Relaxed structures: CaAgGe2

Films of CaAgGe2 were cut with (001), (010) or (110) faces. Each has the bulk's composition, and bare surfaces. Indices refer to the conventional cell of the ordered crystal (Pnma). The in-plane lattice was held at the bulk's, and all atoms relaxed.

The (001) surface of CaAgGe2 (Pnma), 11.1 Å film, relaxed in r2SCAN:
16
Lattice="6.957 0 0 0 4.3855 0 0 0 22.6653" pbc="T T F"
Ag 0.993 1.096 6.89
Ge 2.342 3.289 7.127
Ge 6.618 3.289 7.228
Ca 4.478 1.096 7.425
Ge 3.226 3.289 9.525
Ge 5.785 3.289 9.637
Ca 1.013 1.096 9.948
Ag 4.512 1.096 10.582
Ag 2.446 3.289 12.083
Ca 5.944 3.289 12.717
Ge 1.172 1.096 13.029
Ge 3.731 1.096 13.14
Ca 2.479 3.289 15.24
Ge 0.339 1.096 15.437
Ge 4.615 1.096 15.539
Ag 5.964 3.289 15.775

The (001) surface of CaAgGe2 (Pnma), 11.1 Å film, relaxed in PBEsol:
16
Lattice="6.8993 0 0 0 4.3346 0 0 0 22.6653" pbc="T T F"
Ag 1.006 1.084 6.94
Ge 2.363 3.251 7.143
Ge 6.569 3.251 7.234
Ca 4.46 1.084 7.475
Ge 3.215 3.251 9.559
Ge 5.779 3.251 9.656
Ca 1.027 1.084 9.971
Ag 4.497 1.084 10.593
Ag 2.402 3.251 12.072
Ca 5.873 3.251 12.694
Ge 1.12 1.084 13.009
Ge 3.684 1.084 13.106
Ca 2.439 3.251 15.191
Ge 0.331 1.084 15.432
Ge 4.537 1.084 15.522
Ag 5.893 3.251 15.725

The (010) surface of CaAgGe2 (Pnma), 10.8 Å film, relaxed in r2SCAN:
40
Lattice="11.1948 0 0 0 6.957 0 0 0 21.6543" pbc="T T F"
Ge 7.171 2.282 6.315
Ge 9.395 3.343 6.278
Ge 9.621 5.761 6.315
Ge 7.397 6.822 6.278
Ag 0.509 2.421 6.633
Ag 5.088 5.899 6.633
Ca 4.199 2.463 6.681
Ca 1.399 5.942 6.681
Ge 3.814 0.224 8.597
Ag 6.406 1.023 8.628
Ca 9.559 1.018 8.581
Ge 1.783 3.702 8.597
Ca 7.233 4.496 8.581
Ag 10.386 4.501 8.628
Ge 1.535 1.168 8.693
Ge 4.063 4.647 8.693
Ge 7.082 2.314 10.827
Ag 0.677 2.441 10.827
Ca 3.976 2.418 10.827
Ge 9.368 3.27 10.827
Ge 9.71 5.793 10.827
Ca 1.621 5.897 10.827
Ag 4.921 5.919 10.827
Ge 7.425 6.748 10.827
Ag 6.406 1.023 13.026
Ge 1.535 1.168 12.962
Ag 10.386 4.501 13.026
Ge 4.063 4.647 12.962
Ge 3.814 0.224 13.057
Ca 9.559 1.018 13.073
Ge 1.783 3.702 13.057
Ca 7.233 4.496 13.073
Ag 0.509 2.421 15.021
Ca 4.199 2.463 14.973
Ca 1.399 5.942 14.973
Ag 5.088 5.899 15.021
Ge 7.171 2.282 15.34
Ge 9.621 5.761 15.34
Ge 9.395 3.343 15.376
Ge 7.397 6.822 15.376

The (010) surface of CaAgGe2 (Pnma), 10.8 Å film, relaxed in PBEsol:
40
Lattice="11.0618 0 0 0 6.8993 0 0 0 21.6543" pbc="T T F"
Ge 9.341 3.353 6.316
Ge 7.251 6.803 6.316
Ge 7.082 2.331 6.382
Ge 9.511 5.781 6.382
Ag 0.563 2.372 6.649
Ag 4.968 5.821 6.649
Ca 4.11 2.377 6.678
Ca 1.421 5.826 6.678
Ca 9.433 1.06 8.598
Ca 7.16 4.51 8.598
Ge 3.79 0.184 8.661
Ag 6.306 1.049 8.652
Ge 1.484 1.085 8.705
Ge 1.741 3.633 8.661
Ge 4.047 4.535 8.705
Ag 10.287 4.499 8.652
Ag 0.665 2.391 10.827
Ca 3.903 2.356 10.827
Ge 6.963 2.356 10.827
Ge 9.265 3.282 10.827
Ca 1.628 5.806 10.827
Ag 4.866 5.841 10.827
Ge 9.629 5.805 10.827
Ge 7.328 6.731 10.827
Ge 1.484 1.085 12.949
Ge 4.047 4.535 12.949
Ge 3.79 0.184 12.993
Ag 6.306 1.049 13.002
Ge 1.741 3.633 12.993
Ag 10.287 4.499 13.002
Ca 9.433 1.06 13.056
Ca 7.16 4.51 13.056
Ag 0.563 2.372 15.005
Ca 4.11 2.377 14.977
Ca 1.421 5.826 14.977
Ag 4.968 5.821 15.005
Ge 7.082 2.331 15.273
Ge 9.341 3.353 15.339
Ge 9.511 5.781 15.273
Ge 7.251 6.803 15.339

The (110) surface of CaAgGe2 (Pnma), 9.2 Å film, relaxed in r2SCAN:
40
Lattice="8.2239 0 0 0 11.1948 0 0 0 21.9894" pbc="T T F"
Ge 0.78 3.707 6.328
Ge 7.862 1.728 7.022
Ag 8.114 5.936 7.084
Ca 8.179 9.885 7.174
Ge 2.885 9.678 7.469
Ca 2.656 1.607 7.711
Ag 2.552 4.952 7.803
Ge 1.996 7.543 8.086
Ge 5.72 1.807 8.22
Ag 4.947 10.544 8.663
Ge 4.851 4.044 8.768
Ca 4.945 7.215 8.784
Ge 8.004 7.203 9.332
Ca 7.908 3.958 9.545
Ag 7.9 0.744 9.597
Ge 7.084 9.418 9.884
Ge 2.775 3.772 10.246
Ag 1.963 6.292 10.62
Ca 1.979 9.6 10.638
Ge 1.97 1.504 10.732
Ge 4.985 9.691 11.258
Ca 4.976 1.594 11.351
Ag 4.992 4.903 11.37
Ge 4.18 7.423 11.743
Ge 8.094 1.777 12.105
Ca 7.271 7.237 12.444
Ag 7.278 10.451 12.393
Ge 7.174 3.992 12.658
Ca 2.009 3.98 13.205
Ge 2.104 7.151 13.222
Ag 2.008 0.65 13.327
Ge 1.234 9.388 13.769
Ge 4.958 3.652 13.903
Ag 4.402 6.243 14.187
Ca 4.299 9.587 14.278
Ge 4.07 1.516 14.521
Ca 6.999 1.31 14.815
Ag 7.064 5.259 14.906
Ge 7.317 9.467 14.967
Ge 6.175 7.487 15.661

The (110) surface of CaAgGe2 (Pnma), 9.2 Å film, relaxed in PBEsol:
40
Lattice="8.148 0 0 0 11.0618 0 0 0 21.9894" pbc="T T F"
Ge 0.794 3.705 6.341
Ge 7.838 1.68 7.023
Ag 8.03 5.892 7.144
Ca 8.065 9.734 7.217
Ge 2.835 9.591 7.519
Ca 2.657 1.608 7.715
Ag 2.537 4.887 7.857
Ge 1.961 7.435 8.127
Ge 5.698 1.762 8.218
Ge 4.861 4.03 8.748
Ag 4.878 10.422 8.724
Ca 4.89 7.14 8.817
Ge 7.9 7.088 9.401
Ca 7.87 3.9 9.546
Ag 7.846 0.734 9.596
Ge 6.998 9.323 9.924
Ge 2.786 3.73 10.25
Ag 1.934 6.207 10.636
Ge 2.006 1.435 10.695
Ca 1.918 9.453 10.662
Ca 4.972 1.609 11.328
Ge 4.884 9.627 11.295
Ag 4.956 4.854 11.353
Ge 4.105 7.331 11.739
Ge 8.04 1.738 12.066
Ca 7.169 7.162 12.443
Ag 7.193 10.328 12.394
Ge 7.138 3.973 12.588
Ca 2 3.922 13.173
Ge 2.03 7.031 13.241
Ag 2.012 0.64 13.265
Ge 1.192 9.3 13.771
Ge 4.929 3.626 13.863
Ag 4.353 6.175 14.133
Ca 4.234 9.454 14.275
Ge 4.056 1.471 14.471
Ca 6.973 1.328 14.772
Ag 7.008 5.169 14.845
Ge 7.2 9.381 14.966
Ge 6.097 7.356 15.649
